Relaxed structures: NbFeNiGa

One point defect at a time was put into NbFeNiGa: Fe vacancy; Nb-on-Fe antisite; Ga vacancy. The perfect cell has 32 atoms. Its lattice was held, and the atoms relaxed.

NbFeNiGa (F-43m), spin-polarized, relaxed in PBEsol:
{"group": "F-43m", "cell": {"a": 5.907}, "sites": [["Fe", "4d", 0.25, 0.25, 0.75], ["Ga", "4b", 0, 0, 0.5], ["Nb", "4a", 0, 0, 0], ["Ni", "4c", 0.25, 0.25, 0.25]]}

NbFeNiGa (F-43m), spin-polarized, relaxed in r2SCAN (doubtful):
{"group": "F-43m", "cell": {"a": 5.954}, "sites": [["Fe", "4d", 0.25, 0.25, 0.75], ["Ga", "4b", 0, 0, 0.5], ["Nb", "4a", 0, 0, 0], ["Ni", "4c", 0.25, 0.25, 0.25]]}

A neutral Fe vacancy in NbFeNiGa (F-43m), 32-atom cell, spin-polarized, relaxed in PBEsol (doubtful):
{"group": "F-43m", "cell": {"a": 11.814}, "sites": [["Fe", "4c", 0.25, 0.25, 0.25], ["Fe", "24f", 0, 0, 0.252], ["Ga", "16e", 0.1237, 0.1237, 0.3763], ["Ga", "16e", 0.1255, 0.1255, 0.8745], ["Nb", "16e", 0.1254, 0.1254, 0.1254], ["Nb", "16e", 0.1295, 0.1295, 0.6295], ["Ni", "4a", 0, 0, 0], ["Ni", "4b", 0, 0, 0.5], ["Ni", "24g", 0.003, 0.25, 0.25]]}

A neutral Fe vacancy in NbFeNiGa (F-43m), 32-atom cell, spin-polarized, relaxed in r2SCAN (doubtful):
{"group": "F-43m", "cell": {"a": 11.907}, "sites": [["Fe", "4c", 0.25, 0.25, 0.25], ["Fe", "24f", 0, 0, 0.2518], ["Ga", "16e", 0.1238, 0.1238, 0.3762], ["Ga", "16e", 0.1251, 0.1251, 0.8749], ["Nb", "16e", 0.1252, 0.1252, 0.1252], ["Nb", "16e", 0.1297, 0.1297, 0.6297], ["Ni", "4a", 0, 0, 0], ["Ni", "4b", 0, 0, 0.5], ["Ni", "24g", 0.0022, 0.25, 0.25]]}

A neutral Nb-on-Fe antisite in NbFeNiGa (F-43m), 32-atom cell, spin-polarized, relaxed in PBEsol (doubtful):
{"group": "F-43m", "cell": {"a": 11.814}, "sites": [["Fe", "4c", 0.25, 0.25, 0.25], ["Fe", "24f", 0, 0, 0.2484], ["Ga", "16e", 0.1218, 0.1218, 0.8782], ["Ga", "16e", 0.1262, 0.1262, 0.3738], ["Nb", "4d", 0.25, 0.25, 0.75], ["Nb", "16e", 0.1203, 0.1203, 0.6203], ["Nb", "16e", 0.1253, 0.1253, 0.1253], ["Ni", "4a", 0, 0, 0], ["Ni", "4b", 0, 0, 0.5], ["Ni", "24g", 0.0005, 0.25, 0.25]]}

A neutral Nb-on-Fe antisite in NbFeNiGa (F-43m), 32-atom cell, spin-polarized, relaxed in r2SCAN (doubtful):
{"group": "F-43m", "cell": {"a": 11.907}, "sites": [["Fe", "4c", 0.25, 0.25, 0.25], ["Fe", "24f", 0, 0, 0.2483], ["Ga", "16e", 0.1217, 0.1217, 0.8783], ["Ga", "16e", 0.1266, 0.1266, 0.3734], ["Nb", "4d", 0.25, 0.25, 0.75], ["Nb", "16e", 0.1204, 0.1204, 0.6204], ["Nb", "16e", 0.1253, 0.1253, 0.1253], ["Ni", "4a", 0, 0, 0], ["Ni", "4b", 0, 0, 0.5], ["Ni", "24g", 0.0008, 0.25, 0.75]]}

A neutral Ga vacancy in NbFeNiGa (F-43m), 32-atom cell, spin-polarized, relaxed in PBEsol:
{"group": "F-43m", "cell": {"a": 11.814}, "sites": [["Fe", "16e", 0.1248, 0.1248, 0.1248], ["Fe", "16e", 0.1268, 0.1268, 0.6268], ["Ga", "4c", 0.25, 0.25, 0.25], ["Ga", "24f", 0, 0, 0.2498], ["Nb", "4a", 0, 0, 0], ["Nb", "4b", 0, 0, 0.5], ["Nb", "24g", 0.0023, 0.25, 0.75], ["Ni", "16e", 0.1262, 0.1262, 0.3738], ["Ni", "16e", 0.1287, 0.1287, 0.8713]]}

A neutral Ga vacancy in NbFeNiGa (F-43m), 32-atom cell, spin-polarized, relaxed in r2SCAN (doubtful):
{"group": "F-43m", "cell": {"a": 11.907}, "sites": [["Fe", "16e", 0.1251, 0.1251, 0.1251], ["Fe", "16e", 0.1264, 0.1264, 0.6264], ["Ga", "4c", 0.25, 0.25, 0.25], ["Ga", "24f", 0, 0, 0.2496], ["Nb", "4a", 0, 0, 0], ["Nb", "4b", 0, 0, 0.5], ["Nb", "24g", 0.0023, 0.25, 0.75], ["Ni", "16e", 0.1258, 0.1258, 0.3742], ["Ni", "16e", 0.1271, 0.1271, 0.8729]]}
